AgPd2Sn (Pmm2)

AgPd2Sn was built from AgCu2Sn (Pmm2; itself made from Cu3Sn by substitution) by replacing Cu by Pd.

We optimised the atoms and lattice with plane-wave PBEsol in VASP, keeping the symmetry. For comparison we relaxed it with the machine-learned potential MACE-MPA-0.

Computing times, on virtual CPUs of a shared server
Method | k-points | One run
PBEsol (VASP) | 9×7×8 | 2.5 min on 6 CPUs
MACE-MPA-0 | n/a | under 1 s on 1 CPU
One run is the wall time to compute the 8-atom cell from scratch, at fixed geometry with those k-points, plus any analysis of its bands, orbitals and charges, which differs between methods.

The density of states is a broadened average over interpolated bands, and can be 20% or more from the value at the Fermi level itself. In a related crystal, the density of states at E_F still moved on a denser k-mesh.

Formation energy (eV/atom): PBEsol gives −0.355, MACE-MPA-0 gives −0.330
Volume per atom (Å³): PBEsol gives 16.35, MACE-MPA-0 gives 17.36
Bulk modulus (GPa): MACE-MPA-0 gives 106
Density of states at E_F (states/eV per atom): PBEsol gives 0.39

It has no band gap in PBEsol.

At 0 K, MACE-MPA-0 finds no imaginary vibration in a supercell of 64 atoms.

data_AgPd2Sn
_symmetry_space_group_name_H-M 'Pmm2'
_symmetry_Int_Tables_number 25
_cell_length_a 4.607
_cell_length_b 5.642
_cell_length_c 5.031
_cell_angle_alpha 90
_cell_angle_beta 90
_cell_angle_gamma 90
loop_
_atom_site_label
_atom_site_fract_x
_atom_site_fract_y
_atom_site_fract_z
Pd1 0.5 0 0.343
Pd2 0.5 0.2503 0.8393
Pd3 0 0.5 0.6516
Ag1 0 0.25 0.1559
Sn1 0.5 0.5 0.345
Sn2 0 0 0.6699